Relaxed structures: PtNiAl3

In PtNiAl3, one Pt atom in 12 (site 2 of 3) was replaced by Co or Pb. All runs used one cell of 60 atoms, in which the atoms and the lattice relaxed.

PtNiAl3 (P3m1), relaxed in BEEF-vdW (VASP):
{"group": "P3m1", "cell": {"a": 4.145, "c": 15.377}, "sites": [["Al", "1a", 0, 0, 0.3318], ["Al", "1a", 0, 0, 0.6625], ["Al", "1a", 0, 0, 0.9981], ["Al", "1b", "1/3", "2/3", 0.2051], ["Al", "1b", "1/3", "2/3", 0.5545], ["Al", "1b", "1/3", "2/3", 0.8882], ["Al", "1c", "2/3", "1/3", 0.1084], ["Al", "1c", "2/3", "1/3", 0.4593], ["Al", "1c", "2/3", "1/3", 0.7904], ["Ni", "1b", "1/3", "2/3", 0.0458], ["Ni", "1c", "2/3", "1/3", 0.6185], ["Ni", "1c", "2/3", "1/3", 0.9507], ["Pt", "1b", "1/3", "2/3", 0.391], ["Pt", "1b", "1/3", "2/3", 0.7228], ["Pt", "1c", "2/3", "1/3", 0.273]]}

PtNiAl3 (P3m1), relaxed in HSE06 (our DFT code):
{"group": "P3m1", "cell": {"a": 4.108, "c": 15.172}, "sites": [["Al", "1a", 0, 0, 0.0018], ["Al", "1a", 0, 0, 0.3353], ["Al", "1a", 0, 0, 0.6684], ["Al", "1b", "1/3", "2/3", 0.21], ["Al", "1b", "1/3", "2/3", 0.5413], ["Al", "1b", "1/3", "2/3", 0.8915], ["Al", "1c", "2/3", "1/3", 0.1119], ["Al", "1c", "2/3", "1/3", 0.4461], ["Al", "1c", "2/3", "1/3", 0.7946], ["Ni", "1b", "1/3", "2/3", 0.0483], ["Ni", "1b", "1/3", "2/3", 0.3808], ["Ni", "1c", "2/3", "1/3", 0.955], ["Pt", "1b", "1/3", "2/3", 0.7254], ["Pt", "1c", "2/3", "1/3", 0.2788], ["Pt", "1c", "2/3", "1/3", 0.6107]]}

PtNiAl3 (P3m1), relaxed in HISS (our DFT code):
{"group": "P3m1", "cell": {"a": 4.096, "c": 15.112}, "sites": [["Al", "1a", 0, 0, 0.0018], ["Al", "1a", 0, 0, 0.3351], ["Al", "1a", 0, 0, 0.6685], ["Al", "1b", "1/3", "2/3", 0.21], ["Al", "1b", "1/3", "2/3", 0.5414], ["Al", "1b", "1/3", "2/3", 0.8916], ["Al", "1c", "2/3", "1/3", 0.1118], ["Al", "1c", "2/3", "1/3", 0.4462], ["Al", "1c", "2/3", "1/3", 0.7946], ["Ni", "1b", "1/3", "2/3", 0.048], ["Ni", "1b", "1/3", "2/3", 0.3806], ["Ni", "1c", "2/3", "1/3", 0.9551], ["Pt", "1b", "1/3", "2/3", 0.725], ["Pt", "1c", "2/3", "1/3", 0.2791], ["Pt", "1c", "2/3", "1/3", 0.6111]]}

Co substituting for Pt (site 2 of 3) in PtNiAl3 (P3m1), 1 in 12, relaxed in r2SCAN (our DFT code):
{"group": "P3m1", "cell": {"a": 8.199, "c": 15.131}, "sites": [["Al", "1a", 0, 0, 0.1123], ["Al", "1a", 0, 0, 0.4524], ["Al", "1a", 0, 0, 0.7905], ["Al", "1b", "1/3", "2/3", 0.001], ["Al", "1b", "1/3", "2/3", 0.3368], ["Al", "1b", "1/3", "2/3", 0.6686], ["Al", "1c", "2/3", "1/3", 0.2099], ["Al", "1c", "2/3", "1/3", 0.5406], ["Al", "1c", "2/3", "1/3", 0.8906], ["Al", "3d", 0.0001, 0.5001, 0.1119], ["Al", "3d", 0.0046, 0.5023, 0.4468], ["Al", "3d", 0.1601, 0.3201, 0.5444], ["Al", "3d", 0.1663, 0.3327, 0.2105], ["Al", "3d", 0.1665, 0.333, 0.8906], ["Al", "3d", 0.3247, 0.1623, 0.6622], ["Al", "3d", 0.3333, 0.1667, 0.0013], ["Al", "3d", 0.3335, 0.1667, 0.3385], ["Al", "3d", 0.5003, 0.0006, 0.7933], ["Co", "1a", 0, 0, 0.6156], ["Ni", "1a", 0, 0, 0.9536], ["Ni", "1c", "2/3", "1/3", 0.0485], ["Ni", "1c", "2/3", "1/3", 0.3811], ["Ni", "3d", 0.1664, 0.3329, 0.0487], ["Ni", "3d", 0.1665, 0.333, 0.3824], ["Ni", "3d", 0.5, 0.0001, 0.9542], ["Pt", "1a", 0, 0, 0.2803], ["Pt", "1c", "2/3", "1/3", 0.7249], ["Pt", "3d", 0.1657, 0.3314, 0.7248], ["Pt", "3d", 0.5001, 0.0001, 0.2782], ["Pt", "3d", 0.5005, 0.001, 0.6099]]}

Co substituting for Pt (site 2 of 3) in PtNiAl3 (P3m1), 1 in 12, relaxed in PBEsol (our DFT code):
{"group": "P3m1", "cell": {"a": 8.189, "c": 15.118}, "sites": [["Al", "1a", 0, 0, 0.1125], ["Al", "1a", 0, 0, 0.4525], ["Al", "1a", 0, 0, 0.7907], ["Al", "1b", "1/3", "2/3", 0.001], ["Al", "1b", "1/3", "2/3", 0.3366], ["Al", "1b", "1/3", "2/3", 0.6683], ["Al", "1c", "2/3", "1/3", 0.2098], ["Al", "1c", "2/3", "1/3", 0.5403], ["Al", "1c", "2/3", "1/3", 0.8903], ["Al", "3d", 0.0002, 0.5001, 0.112], ["Al", "3d", 0.0049, 0.5024, 0.4471], ["Al", "3d", 0.1601, 0.3203, 0.5442], ["Al", "3d", 0.1663, 0.3326, 0.2103], ["Al", "3d", 0.1665, 0.333, 0.8904], ["Al", "3d", 0.3247, 0.1624, 0.6623], ["Al", "3d", 0.3333, 0.1667, 0.0013], ["Al", "3d", 0.3335, 0.1667, 0.3388], ["Al", "3d", 0.5004, 0.0008, 0.7934], ["Co", "1a", 0, 0, 0.6156], ["Ni", "1a", 0, 0, 0.9538], ["Ni", "1c", "2/3", "1/3", 0.0482], ["Ni", "1c", "2/3", "1/3", 0.3808], ["Ni", "3d", 0.1665, 0.3329, 0.0485], ["Ni", "3d", 0.1665, 0.3331, 0.3821], ["Ni", "3d", 0.5, 0.0001, 0.9544], ["Pt", "1a", 0, 0, 0.2808], ["Pt", "1c", "2/3", "1/3", 0.7242], ["Pt", "3d", 0.1658, 0.3315, 0.7243], ["Pt", "3d", 0.5001, 0.0002, 0.2786], ["Pt", "3d", 0.5004, 0.0009, 0.6105]]}

Co substituting for Pt (site 2 of 3) in PtNiAl3 (P3m1), 1 in 12, relaxed in BEEF-vdW (VASP):
{"group": "P3m1", "cell": {"a": 8.272, "c": 15.322}, "sites": [["Al", "1a", 0, 0, 0.1124], ["Al", "1a", 0, 0, 0.4525], ["Al", "1a", 0, 0, 0.7909], ["Al", "1b", "1/3", "2/3", 0.0011], ["Al", "1b", "1/3", "2/3", 0.3376], ["Al", "1b", "1/3", "2/3", 0.6688], ["Al", "1c", "2/3", "1/3", 0.2096], ["Al", "1c", "2/3", "1/3", 0.5401], ["Al", "1c", "2/3", "1/3", 0.8905], ["Al", "3d", 0.0001, 0.5, 0.1119], ["Al", "3d", 0.0047, 0.5023, 0.4467], ["Al", "3d", 0.1598, 0.3196, 0.5441], ["Al", "3d", 0.1663, 0.3326, 0.2102], ["Al", "3d", 0.1665, 0.3331, 0.8905], ["Al", "3d", 0.3246, 0.1623, 0.6616], ["Al", "3d", 0.3333, 0.1666, 0.0014], ["Al", "3d", 0.3335, 0.1667, 0.3396], ["Al", "3d", 0.5004, 0.0008, 0.7935], ["Co", "1a", 0, 0, 0.6151], ["Ni", "1a", 0, 0, 0.953], ["Ni", "1c", "2/3", "1/3", 0.0489], ["Ni", "1c", "2/3", "1/3", 0.3815], ["Ni", "3d", 0.1664, 0.3329, 0.0492], ["Ni", "3d", 0.1665, 0.333, 0.3829], ["Ni", "3d", 0.5, 0.0001, 0.9538], ["Pt", "1a", 0, 0, 0.2798], ["Pt", "1c", "2/3", "1/3", 0.7255], ["Pt", "3d", 0.1657, 0.3314, 0.7255], ["Pt", "3d", 0.5001, 0.0002, 0.2776], ["Pt", "3d", 0.5003, 0.0006, 0.6092]]}

Co substituting for Pt (site 2 of 3) in PtNiAl3 (P3m1), 1 in 12, relaxed in HSE06 (our DFT code):
{"group": "P3m1", "cell": {"a": 8.195, "c": 15.125}, "sites": [["Al", "1a", 0, 0, 0.1124], ["Al", "1a", 0, 0, 0.4529], ["Al", "1a", 0, 0, 0.7901], ["Al", "1b", "1/3", "2/3", 0.001], ["Al", "1b", "1/3", "2/3", 0.3355], ["Al", "1b", "1/3", "2/3", 0.6689], ["Al", "1c", "2/3", "1/3", 0.21], ["Al", "1c", "2/3", "1/3", 0.5406], ["Al", "1c", "2/3", "1/3", 0.8905], ["Al", "3d", 0.0001, 0.5, 0.1121], ["Al", "3d", 0.0052, 0.5026, 0.4473], ["Al", "3d", 0.1598, 0.3196, 0.5446], ["Al", "3d", 0.1663, 0.3326, 0.2105], ["Al", "3d", 0.1663, 0.3327, 0.8903], ["Al", "3d", 0.3236, 0.1618, 0.6619], ["Al", "3d", 0.3334, 0.1667, 0.0013], ["Al", "3d", 0.3335, 0.1667, 0.3377], ["Al", "3d", 0.5004, 0.0008, 0.7933], ["Co", "1a", 0, 0, 0.6159], ["Ni", "1a", 0, 0, 0.954], ["Ni", "1c", "2/3", "1/3", 0.0481], ["Ni", "1c", "2/3", "1/3", 0.3808], ["Ni", "3d", 0.1664, 0.3329, 0.0482], ["Ni", "3d", 0.1665, 0.3331, 0.3821], ["Ni", "3d", 0.5001, 0.0001, 0.9547], ["Pt", "1a", 0, 0, 0.2812], ["Pt", "1c", "2/3", "1/3", 0.7243], ["Pt", "3d", 0.1657, 0.3315, 0.724], ["Pt", "3d", 0.5, 0.0001, 0.2792], ["Pt", "3d", 0.5005, 0.0011, 0.6107]]}

Co substituting for Pt (site 2 of 3) in PtNiAl3 (P3m1), 1 in 12, relaxed in HISS (our DFT code):
{"group": "P3m1", "cell": {"a": 8.169, "c": 15.068}, "sites": [["Al", "1a", 0, 0, 0.1123], ["Al", "1a", 0, 0, 0.4529], ["Al", "1a", 0, 0, 0.7898], ["Al", "1b", "1/3", "2/3", 0.001], ["Al", "1b", "1/3", "2/3", 0.3353], ["Al", "1b", "1/3", "2/3", 0.6692], ["Al", "1c", "2/3", "1/3", 0.2102], ["Al", "1c", "2/3", "1/3", 0.5407], ["Al", "1c", "2/3", "1/3", 0.8906], ["Al", "3d", 0, 0.5, 0.112], ["Al", "3d", 0.0053, 0.5026, 0.4474], ["Al", "3d", 0.1596, 0.3192, 0.5447], ["Al", "3d", 0.1663, 0.3325, 0.8904], ["Al", "3d", 0.1663, 0.3326, 0.2106], ["Al", "3d", 0.3229, 0.1615, 0.6617], ["Al", "3d", 0.3334, 0.1667, 0.0014], ["Al", "3d", 0.3335, 0.1667, 0.3375], ["Al", "3d", 0.5004, 0.0008, 0.7933], ["Co", "1a", 0, 0, 0.6162], ["Ni", "1a", 0, 0, 0.9542], ["Ni", "1c", "2/3", "1/3", 0.0479], ["Ni", "1c", "2/3", "1/3", 0.3805], ["Ni", "3d", 0.1665, 0.3329, 0.0479], ["Ni", "3d", 0.1665, 0.333, 0.3819], ["Ni", "3d", 0.5001, 0.0002, 0.9549], ["Pt", "1a", 0, 0, 0.2813], ["Pt", "1c", "2/3", "1/3", 0.7241], ["Pt", "3d", 0.1658, 0.3315, 0.7236], ["Pt", "3d", 0.5, 0.0001, 0.2795], ["Pt", "3d", 0.5006, 0.0011, 0.6111]]}

Pb substituting for Pt (site 2 of 3) in PtNiAl3 (P3m1), 1 in 12, relaxed in r2SCAN (our DFT code):
{"group": "P3m1", "cell": {"a": 8.278, "c": 15.223}, "sites": [["Al", "1a", 0, 0, 0.1096], ["Al", "1a", 0, 0, 0.431], ["Al", "1a", 0, 0, 0.8017], ["Al", "1b", "1/3", "2/3", 0.003], ["Al", "1b", "1/3", "2/3", 0.338], ["Al", "1b", "1/3", "2/3", 0.6738], ["Al", "1c", "2/3", "1/3", 0.209], ["Al", "1c", "2/3", "1/3", 0.5436], ["Al", "1c", "2/3", "1/3", 0.8941], ["Al", "3d", 0.0034, 0.5017, 0.797], ["Al", "3d", 0.1669, 0.3337, 0.893], ["Al", "3d", 0.168, 0.336, 0.2083], ["Al", "3d", 0.1877, 0.3755, 0.5352], ["Al", "3d", 0.3332, 0.1666, 0.3309], ["Al", "3d", 0.3336, 0.1668, 0.0023], ["Al", "3d", 0.3457, 0.1729, 0.6847], ["Al", "3d", 0.5, 0.0001, 0.1111], ["Al", "3d", 0.5072, 0.0145, 0.443], ["Ni", "1a", 0, 0, 0.9556], ["Ni", "1c", "2/3", "1/3", 0.0494], ["Ni", "1c", "2/3", "1/3", 0.3802], ["Ni", "3d", 0.0012, 0.5006, 0.9542], ["Ni", "3d", 0.166, 0.3319, 0.3802], ["Ni", "3d", 0.1671, 0.3342, 0.0486], ["Pb", "1a", 0, 0, 0.6036], ["Pt", "1a", 0, 0, 0.2715], ["Pt", "1c", "2/3", "1/3", 0.7302], ["Pt", "3d", 0.0008, 0.5004, 0.2773], ["Pt", "3d", 0.1654, 0.3307, 0.7257], ["Pt", "3d", 0.5004, 0.0008, 0.6103]]}

Pb substituting for Pt (site 2 of 3) in PtNiAl3 (P3m1), 1 in 12, relaxed in PBEsol (our DFT code):
{"group": "P3m1", "cell": {"a": 8.267, "c": 15.213}, "sites": [["Al", "1a", 0, 0, 0.1096], ["Al", "1a", 0, 0, 0.4313], ["Al", "1a", 0, 0, 0.8015], ["Al", "1b", "1/3", "2/3", 0.003], ["Al", "1b", "1/3", "2/3", 0.3389], ["Al", "1b", "1/3", "2/3", 0.6743], ["Al", "1c", "2/3", "1/3", 0.209], ["Al", "1c", "2/3", "1/3", 0.5438], ["Al", "1c", "2/3", "1/3", 0.894], ["Al", "3d", 0.0036, 0.5018, 0.7972], ["Al", "3d", 0.1669, 0.3338, 0.8928], ["Al", "3d", 0.1681, 0.3363, 0.2081], ["Al", "3d", 0.1882, 0.3764, 0.535], ["Al", "3d", 0.3332, 0.1666, 0.3306], ["Al", "3d", 0.3336, 0.1668, 0.0022], ["Al", "3d", 0.3452, 0.1726, 0.6846], ["Al", "3d", 0.5002, 0.0003, 0.1113], ["Al", "3d", 0.5077, 0.0153, 0.4433], ["Ni", "1a", 0, 0, 0.9557], ["Ni", "1c", "2/3", "1/3", 0.0493], ["Ni", "1c", "2/3", "1/3", 0.3797], ["Ni", "3d", 0.0012, 0.5006, 0.9545], ["Ni", "3d", 0.166, 0.332, 0.3797], ["Ni", "3d", 0.1671, 0.3342, 0.0484], ["Pb", "1a", 0, 0, 0.6035], ["Pt", "1a", 0, 0, 0.2716], ["Pt", "1c", "2/3", "1/3", 0.7301], ["Pt", "3d", 0.0011, 0.5005, 0.2776], ["Pt", "3d", 0.1656, 0.3312, 0.7252], ["Pt", "3d", 0.5007, 0.0014, 0.611]]}

Pb substituting for Pt (site 2 of 3) in PtNiAl3 (P3m1), 1 in 12, relaxed in BEEF-vdW (VASP):
{"group": "P3m1", "cell": {"a": 8.35, "c": 15.441}, "sites": [["Al", "1a", 0, 0, 0.1091], ["Al", "1a", 0, 0, 0.4296], ["Al", "1a", 0, 0, 0.8015], ["Al", "1b", "1/3", "2/3", 0.0032], ["Al", "1b", "1/3", "2/3", 0.3401], ["Al", "1b", "1/3", "2/3", 0.6744], ["Al", "1c", "2/3", "1/3", 0.2088], ["Al", "1c", "2/3", "1/3", 0.5428], ["Al", "1c", "2/3", "1/3", 0.8946], ["Al", "3d", 0.0041, 0.502, 0.7977], ["Al", "3d", 0.1668, 0.3336, 0.8932], ["Al", "3d", 0.1681, 0.3363, 0.2078], ["Al", "3d", 0.1898, 0.3797, 0.5343], ["Al", "3d", 0.3334, 0.1667, 0.3312], ["Al", "3d", 0.3336, 0.1668, 0.0024], ["Al", "3d", 0.3454, 0.1727, 0.6859], ["Al", "3d", 0.5002, 0.0004, 0.1111], ["Al", "3d", 0.5074, 0.0149, 0.4425], ["Ni", "1a", 0, 0, 0.9551], ["Ni", "1c", "2/3", "1/3", 0.0502], ["Ni", "1c", "2/3", "1/3", 0.3801], ["Ni", "3d", 0.0012, 0.5006, 0.9542], ["Ni", "3d", 0.166, 0.332, 0.3802], ["Ni", "3d", 0.1671, 0.3342, 0.0491], ["Pb", "1a", 0, 0, 0.602], ["Pt", "1a", 0, 0, 0.2699], ["Pt", "1c", "2/3", "1/3", 0.7322], ["Pt", "3d", 0.0013, 0.5006, 0.2763], ["Pt", "3d", 0.1658, 0.3315, 0.7271], ["Pt", "3d", 0.5011, 0.0022, 0.6093]]}

Pb substituting for Pt (site 2 of 3) in PtNiAl3 (P3m1), 1 in 12, relaxed in HSE06 (our DFT code):
{"group": "P3m1", "cell": {"a": 8.284, "c": 15.187}, "sites": [["Al", "1a", 0, 0, 0.1098], ["Al", "1a", 0, 0, 0.432], ["Al", "1a", 0, 0, 0.8023], ["Al", "1b", "1/3", "2/3", 0.003], ["Al", "1b", "1/3", "2/3", 0.3367], ["Al", "1b", "1/3", "2/3", 0.6745], ["Al", "1c", "2/3", "1/3", 0.2088], ["Al", "1c", "2/3", "1/3", 0.5442], ["Al", "1c", "2/3", "1/3", 0.8937], ["Al", "3d", 0.0001, 0.5, 0.1112], ["Al", "3d", 0.0039, 0.502, 0.797], ["Al", "3d", 0.167, 0.3339, 0.8928], ["Al", "3d", 0.1681, 0.3362, 0.2084], ["Al", "3d", 0.1882, 0.3765, 0.5352], ["Al", "3d", 0.3329, 0.1665, 0.3288], ["Al", "3d", 0.3335, 0.1667, 0.0024], ["Al", "3d", 0.3458, 0.1729, 0.6859], ["Al", "3d", 0.5081, 0.0161, 0.4435], ["Ni", "1a", 0, 0, 0.956], ["Ni", "1c", "2/3", "1/3", 0.0488], ["Ni", "1c", "2/3", "1/3", 0.3797], ["Ni", "3d", 0.0014, 0.5007, 0.9544], ["Ni", "3d", 0.1656, 0.3312, 0.3799], ["Ni", "3d", 0.1671, 0.3342, 0.0481], ["Pb", "1a", 0, 0, 0.6052], ["Pt", "1a", 0, 0, 0.2725], ["Pt", "1c", "2/3", "1/3", 0.7288], ["Pt", "3d", 0.0007, 0.5004, 0.2784], ["Pt", "3d", 0.165, 0.3301, 0.7241], ["Pt", "3d", 0.5004, 0.0007, 0.6114]]}

Pb substituting for Pt (site 2 of 3) in PtNiAl3 (P3m1), 1 in 12, relaxed in HISS (our DFT code):
{"group": "P3m1", "cell": {"a": 8.26, "c": 15.12}, "sites": [["Al", "1a", 0, 0, 0.1099], ["Al", "1a", 0, 0, 0.4327], ["Al", "1a", 0, 0, 0.8026], ["Al", "1b", "1/3", "2/3", 0.003], ["Al", "1b", "1/3", "2/3", 0.3364], ["Al", "1b", "1/3", "2/3", 0.6742], ["Al", "1c", "2/3", "1/3", 0.2089], ["Al", "1c", "2/3", "1/3", 0.5443], ["Al", "1c", "2/3", "1/3", 0.8936], ["Al", "3d", 0.0002, 0.5001, 0.111], ["Al", "3d", 0.0039, 0.502, 0.7968], ["Al", "3d", 0.167, 0.334, 0.8929], ["Al", "3d", 0.1681, 0.3362, 0.2086], ["Al", "3d", 0.1881, 0.3761, 0.5353], ["Al", "3d", 0.3329, 0.1664, 0.3284], ["Al", "3d", 0.3334, 0.1667, 0.0024], ["Al", "3d", 0.3458, 0.1729, 0.6863], ["Al", "3d", 0.5082, 0.0164, 0.4436], ["Ni", "1a", 0, 0, 0.9562], ["Ni", "1c", "2/3", "1/3", 0.0484], ["Ni", "1c", "2/3", "1/3", 0.3795], ["Ni", "3d", 0.0014, 0.5007, 0.9543], ["Ni", "3d", 0.1654, 0.3309, 0.3798], ["Ni", "3d", 0.1671, 0.3342, 0.0479], ["Pb", "1a", 0, 0, 0.6061], ["Pt", "1a", 0, 0, 0.2731], ["Pt", "1c", "2/3", "1/3", 0.7279], ["Pt", "3d", 0.0007, 0.5003, 0.2787], ["Pt", "3d", 0.1648, 0.3297, 0.7233], ["Pt", "3d", 0.5003, 0.0006, 0.6118]]}
